Relaxed structures: WPt2Cu

Biaxial strain was applied to WPt2Cu in the (100) plane. Positive strain is tensile. The atoms and the rest of the lattice relaxed, so that the only stress is the imposed one.

WPt2Cu (P4/mmm), relaxed in rev-vdW-DF2 (VASP):
{"group": "P4/mmm", "cell": {"a": 2.786, "c": 7.46}, "sites": [["Cu", "1b", 0, 0, 0.5], ["Pt", "2h", 0.5, 0.5, 0.2552], ["W", "1a", 0, 0, 0]]}

WPt2Cu (P4/mmm), relaxed in TM (VASP):
{"group": "P4/mmm", "cell": {"a": 2.767, "c": 7.421}, "sites": [["Cu", "1b", 0, 0, 0.5], ["Pt", "2h", 0.5, 0.5, 0.2582], ["W", "1a", 0, 0, 0]]}

WPt2Cu (P4/mmm), relaxed in r2SCAN+SOC (our DFT code):
{"group": "P4/mmm", "cell": {"a": 2.777, "c": 7.447}, "sites": [["Cu", "1b", 0, 0, 0.5], ["Pt", "2h", 0.5, 0.5, 0.2564], ["W", "1a", 0, 0, 0]]}

WPt2Cu (P4/mmm), relaxed in HSE06 (our DFT code):
{"group": "P4/mmm", "cell": {"a": 2.783, "c": 7.425}, "sites": [["Cu", "1b", 0, 0, 0.5], ["Pt", "2h", 0.5, 0.5, 0.2528], ["W", "1a", 0, 0, 0]]}

WPt2Cu (P4/mmm), relaxed in HISS+SOC (our DFT code):
{"group": "P4/mmm", "cell": {"a": 2.773, "c": 7.396}, "sites": [["Cu", "1b", 0, 0, 0.5], ["Pt", "2h", 0.5, 0.5, 0.2533], ["W", "1a", 0, 0, 0]]}

WPt2Cu (P4/mmm), relaxed in LDA (SIESTA):
{"group": "P4/mmm", "cell": {"a": 2.752, "c": 7.325}, "sites": [["Cu", "1b", 0, 0, 0.5], ["Pt", "2h", 0.5, 0.5, 0.2578], ["W", "1a", 0, 0, 0]]}

WPt2Cu (P4/mmm), -1.5% biaxial strain in the (100) plane, relaxed in r2SCAN (our DFT code):
{"group": "Pmmm", "cell": {"a": 2.738, "b": 2.815, "c": 7.328}, "sites": [["Cu", "1c", 0, 0, 0.5], ["Pt", "2t", 0.5, 0.5, 0.2581], ["W", "1a", 0, 0, 0]]}

WPt2Cu (P4/mmm), -1.5% biaxial strain in the (100) plane, relaxed in PBEsol (our DFT code):
{"group": "Pmmm", "cell": {"a": 2.723, "b": 2.8, "c": 7.305}, "sites": [["Cu", "1c", 0, 0, 0.5], ["Pt", "2t", 0.5, 0.5, 0.2582], ["W", "1a", 0, 0, 0]]}

WPt2Cu (P4/mmm), -1.5% biaxial strain in the (100) plane, relaxed in rev-vdW-DF2 (VASP):
{"group": "Pmmm", "cell": {"a": 2.744, "b": 2.822, "c": 7.348}, "sites": [["Cu", "1c", 0, 0, 0.5], ["Pt", "2t", 0.5, 0.5, 0.257], ["W", "1a", 0, 0, 0]]}

WPt2Cu (P4/mmm), -1.5% biaxial strain in the (100) plane, relaxed in TM (VASP):
{"group": "Pmmm", "cell": {"a": 2.725, "b": 2.802, "c": 7.31}, "sites": [["Cu", "1c", 0, 0, 0.5], ["Pt", "2t", 0.5, 0.5, 0.2598], ["W", "1a", 0, 0, 0]]}

WPt2Cu (P4/mmm), -1.5% biaxial strain in the (100) plane, relaxed in r2SCAN+SOC (our DFT code):
{"group": "Pmmm", "cell": {"a": 2.735, "b": 2.812, "c": 7.335}, "sites": [["Cu", "1c", 0, 0, 0.5], ["Pt", "2t", 0.5, 0.5, 0.2582], ["W", "1a", 0, 0, 0]]}

WPt2Cu (P4/mmm), -1.5% biaxial strain in the (100) plane, relaxed in HSE06 (our DFT code):
{"group": "Pmmm", "cell": {"a": 2.742, "b": 2.811, "c": 7.313}, "sites": [["Cu", "1c", 0, 0, 0.5], ["Pt", "2t", 0.5, 0.5, 0.2551], ["W", "1a", 0, 0, 0]]}

WPt2Cu (P4/mmm), -1.5% biaxial strain in the (100) plane, relaxed in HISS+SOC (our DFT code):
{"group": "Pmmm", "cell": {"a": 2.732, "b": 2.801, "c": 7.285}, "sites": [["Cu", "1c", 0, 0, 0.5], ["Pt", "2t", 0.5, 0.5, 0.2556], ["W", "1a", 0, 0, 0]]}

WPt2Cu (P4/mmm), -0.75% biaxial strain in the (100) plane, relaxed in r2SCAN (our DFT code):
{"group": "Pmmm", "cell": {"a": 2.759, "b": 2.797, "c": 7.384}, "sites": [["Cu", "1c", 0, 0, 0.5], ["Pt", "2t", 0.5, 0.5, 0.2572], ["W", "1a", 0, 0, 0]]}

WPt2Cu (P4/mmm), -0.75% biaxial strain in the (100) plane, relaxed in PBEsol (our DFT code):
{"group": "Pmmm", "cell": {"a": 2.744, "b": 2.782, "c": 7.361}, "sites": [["Cu", "1c", 0, 0, 0.5], ["Pt", "2t", 0.5, 0.5, 0.2574], ["W", "1a", 0, 0, 0]]}

WPt2Cu (P4/mmm), -0.75% biaxial strain in the (100) plane, relaxed in rev-vdW-DF2 (VASP):
{"group": "Pmmm", "cell": {"a": 2.765, "b": 2.803, "c": 7.404}, "sites": [["Cu", "1c", 0, 0, 0.5], ["Pt", "2t", 0.5, 0.5, 0.2561], ["W", "1a", 0, 0, 0]]}

WPt2Cu (P4/mmm), -0.75% biaxial strain in the (100) plane, relaxed in TM (VASP):
{"group": "Pmmm", "cell": {"a": 2.746, "b": 2.784, "c": 7.366}, "sites": [["Cu", "1c", 0, 0, 0.5], ["Pt", "2t", 0.5, 0.5, 0.259], ["W", "1a", 0, 0, 0]]}

WPt2Cu (P4/mmm), -0.75% biaxial strain in the (100) plane, relaxed in r2SCAN+SOC (our DFT code):
{"group": "Pmmm", "cell": {"a": 2.756, "b": 2.794, "c": 7.391}, "sites": [["Cu", "1c", 0, 0, 0.5], ["Pt", "2t", 0.5, 0.5, 0.2573], ["W", "1a", 0, 0, 0]]}

WPt2Cu (P4/mmm), -0.75% biaxial strain in the (100) plane, relaxed in HSE06 (our DFT code):
{"group": "Pmmm", "cell": {"a": 2.762, "b": 2.796, "c": 7.368}, "sites": [["Cu", "1c", 0, 0, 0.5], ["Pt", "2t", 0.5, 0.5, 0.254], ["W", "1a", 0, 0, 0]]}

WPt2Cu (P4/mmm), -0.75% biaxial strain in the (100) plane, relaxed in HISS+SOC (our DFT code):
{"group": "Pmmm", "cell": {"a": 2.752, "b": 2.786, "c": 7.341}, "sites": [["Cu", "1c", 0, 0, 0.5], ["Pt", "2t", 0.5, 0.5, 0.2545], ["W", "1a", 0, 0, 0]]}

WPt2Cu (P4/mmm), +0.75% biaxial strain in the (100) plane, relaxed in r2SCAN (our DFT code):
{"group": "Pmmm", "cell": {"a": 2.764, "b": 2.8, "c": 7.496}, "sites": [["Cu", "1c", 0, 0, 0.5], ["Pt", "2t", 0.5, 0.5, 0.2554], ["W", "1a", 0, 0, 0]]}

WPt2Cu (P4/mmm), +0.75% biaxial strain in the (100) plane, relaxed in PBEsol (our DFT code):
{"group": "Pmmm", "cell": {"a": 2.75, "b": 2.786, "c": 7.472}, "sites": [["Cu", "1c", 0, 0, 0.5], ["Pt", "2t", 0.5, 0.5, 0.2556], ["W", "1a", 0, 0, 0]]}

WPt2Cu (P4/mmm), +0.75% biaxial strain in the (100) plane, relaxed in rev-vdW-DF2 (VASP):
{"group": "Pmmm", "cell": {"a": 2.77, "b": 2.807, "c": 7.516}, "sites": [["Cu", "1c", 0, 0, 0.5], ["Pt", "2t", 0.5, 0.5, 0.2543], ["W", "1a", 0, 0, 0]]}

WPt2Cu (P4/mmm), +0.75% biaxial strain in the (100) plane, relaxed in TM (VASP):
{"group": "Pmmm", "cell": {"a": 2.752, "b": 2.787, "c": 7.477}, "sites": [["Cu", "1c", 0, 0, 0.5], ["Pt", "2t", 0.5, 0.5, 0.2573], ["W", "1a", 0, 0, 0]]}

WPt2Cu (P4/mmm), +0.75% biaxial strain in the (100) plane, relaxed in r2SCAN+SOC (our DFT code):
{"group": "Pmmm", "cell": {"a": 2.762, "b": 2.798, "c": 7.502}, "sites": [["Cu", "1c", 0, 0, 0.5], ["Pt", "2t", 0.5, 0.5, 0.2555], ["W", "1a", 0, 0, 0]]}

WPt2Cu (P4/mmm), +0.75% biaxial strain in the (100) plane, relaxed in HSE06 (our DFT code):
{"group": "Pmmm", "cell": {"a": 2.771, "b": 2.804, "c": 7.48}, "sites": [["Cu", "1c", 0, 0, 0.5], ["Pt", "2t", 0.5, 0.5, 0.2516], ["W", "1a", 0, 0, 0]]}

WPt2Cu (P4/mmm), +0.75% biaxial strain in the (100) plane, relaxed in HISS+SOC (our DFT code):
{"group": "Pmmm", "cell": {"a": 2.761, "b": 2.794, "c": 7.452}, "sites": [["Cu", "1c", 0, 0, 0.5], ["Pt", "2t", 0.5, 0.5, 0.2521], ["W", "1a", 0, 0, 0]]}

WPt2Cu (P4/mmm), +1.5% biaxial strain in the (100) plane, relaxed in r2SCAN (our DFT code):
{"group": "Pmmm", "cell": {"a": 2.75, "b": 2.821, "c": 7.551}, "sites": [["Cu", "1c", 0, 0, 0.5], ["Pt", "2t", 0.5, 0.5, 0.2544], ["W", "1a", 0, 0, 0]]}

WPt2Cu (P4/mmm), +1.5% biaxial strain in the (100) plane, relaxed in PBEsol (our DFT code):
{"group": "Pmmm", "cell": {"a": 2.736, "b": 2.806, "c": 7.527}, "sites": [["Cu", "1c", 0, 0, 0.5], ["Pt", "2t", 0.5, 0.5, 0.2546], ["W", "1a", 0, 0, 0]]}

WPt2Cu (P4/mmm), +1.5% biaxial strain in the (100) plane, relaxed in rev-vdW-DF2 (VASP):
{"group": "Pmmm", "cell": {"a": 2.756, "b": 2.828, "c": 7.572}, "sites": [["Cu", "1c", 0, 0, 0.5], ["Pt", "2t", 0.5, 0.5, 0.2532], ["W", "1a", 0, 0, 0]]}

WPt2Cu (P4/mmm), +1.5% biaxial strain in the (100) plane, relaxed in TM (VASP):
{"group": "Pmmm", "cell": {"a": 2.738, "b": 2.808, "c": 7.533}, "sites": [["Cu", "1c", 0, 0, 0.5], ["Pt", "2t", 0.5, 0.5, 0.2564], ["W", "1a", 0, 0, 0]]}

WPt2Cu (P4/mmm), +1.5% biaxial strain in the (100) plane, relaxed in r2SCAN+SOC (our DFT code):
{"group": "Pmmm", "cell": {"a": 2.749, "b": 2.819, "c": 7.558}, "sites": [["Cu", "1c", 0, 0, 0.5], ["Pt", "2t", 0.5, 0.5, 0.2544], ["W", "1a", 0, 0, 0]]}

WPt2Cu (P4/mmm), +1.5% biaxial strain in the (100) plane, relaxed in HSE06 (our DFT code):
{"group": "Pmmm", "cell": {"a": 2.761, "b": 2.825, "c": 7.535}, "sites": [["Cu", "1c", 0, 0, 0.5], ["Pt", "2t", 0.5, 0.5, 0.2503], ["W", "1a", 0, 0, 0]]}

WPt2Cu (P4/mmm), +1.5% biaxial strain in the (100) plane, relaxed in HISS+SOC (our DFT code):
{"group": "Pmmm", "cell": {"a": 2.75, "b": 2.815, "c": 7.507}, "sites": [["Cu", "1c", 0, 0, 0.5], ["Pt", "2t", 0.5, 0.5, 0.2508], ["W", "1a", 0, 0, 0]]}

WPt2Cu (P4/mmm), +1.5% biaxial strain in the (100) plane, relaxed in LDA (SIESTA):
{"group": "Pmmm", "cell": {"a": 2.722, "b": 2.794, "c": 7.435}, "sites": [["Cu", "1c", 0, 0, 0.5], ["Pt", "2t", 0.5, 0.5, 0.256], ["W", "1a", 0, 0, 0]]}

WPt2Cu (P4/mmm), +1.5% biaxial strain in the (100) plane, other dimensions held, relaxed in r2SCAN (our DFT code):
{"group": "Pmmm", "cell": {"a": 2.78, "b": 2.821, "c": 7.551}, "sites": [["Cu", "1c", 0, 0, 0.5], ["Pt", "2t", 0.5, 0.5, 0.2535], ["W", "1a", 0, 0, 0]]}

WPt2Cu (P4/mmm), +1.5% biaxial strain in the (100) plane, other dimensions held, relaxed in PBEsol (our DFT code):
{"group": "Pmmm", "cell": {"a": 2.765, "b": 2.806, "c": 7.527}, "sites": [["Cu", "1c", 0, 0, 0.5], ["Pt", "2t", 0.5, 0.5, 0.2538], ["W", "1a", 0, 0, 0]]}

WPt2Cu (P4/mmm), +1.5% biaxial strain in the (100) plane, other dimensions held, relaxed in rev-vdW-DF2 (VASP):
{"group": "Pmmm", "cell": {"a": 2.786, "b": 2.828, "c": 7.572}, "sites": [["Cu", "1c", 0, 0, 0.5], ["Pt", "2t", 0.5, 0.5, 0.2523], ["W", "1a", 0, 0, 0]]}

WPt2Cu (P4/mmm), +1.5% biaxial strain in the (100) plane, other dimensions held, relaxed in TM (VASP):
{"group": "Pmmm", "cell": {"a": 2.766, "b": 2.808, "c": 7.533}, "sites": [["Cu", "1c", 0, 0, 0.5], ["Pt", "2t", 0.5, 0.5, 0.2556], ["W", "1a", 0, 0, 0]]}

WPt2Cu (P4/mmm), +1.5% biaxial strain in the (100) plane, other dimensions held, relaxed in r2SCAN+SOC (our DFT code):
{"group": "Pmmm", "cell": {"a": 2.777, "b": 2.819, "c": 7.558}, "sites": [["Cu", "1c", 0, 0, 0.5], ["Pt", "2t", 0.5, 0.5, 0.2536], ["W", "1a", 0, 0, 0]]}

WPt2Cu (P4/mmm), +1.5% biaxial strain in the (100) plane, other dimensions held, relaxed in HSE06 (our DFT code):
{"group": "Pmmm", "cell": {"a": 2.783, "b": 2.825, "c": 7.535}, "sites": [["Cu", "1c", 0, 0, 0.5], ["Pt", "2t", 0.5, 0.5, 0.2498], ["W", "1a", 0, 0, 0]]}

WPt2Cu (P4/mmm), +1.5% biaxial strain in the (100) plane, other dimensions held, relaxed in HISS+SOC (our DFT code):
{"group": "Pmmm", "cell": {"a": 2.773, "b": 2.815, "c": 7.507}, "sites": [["Cu", "1c", 0, 0, 0.5], ["Pt", "2t", 0.5, 0.5, 0.2504], ["W", "1a", 0, 0, 0]]}
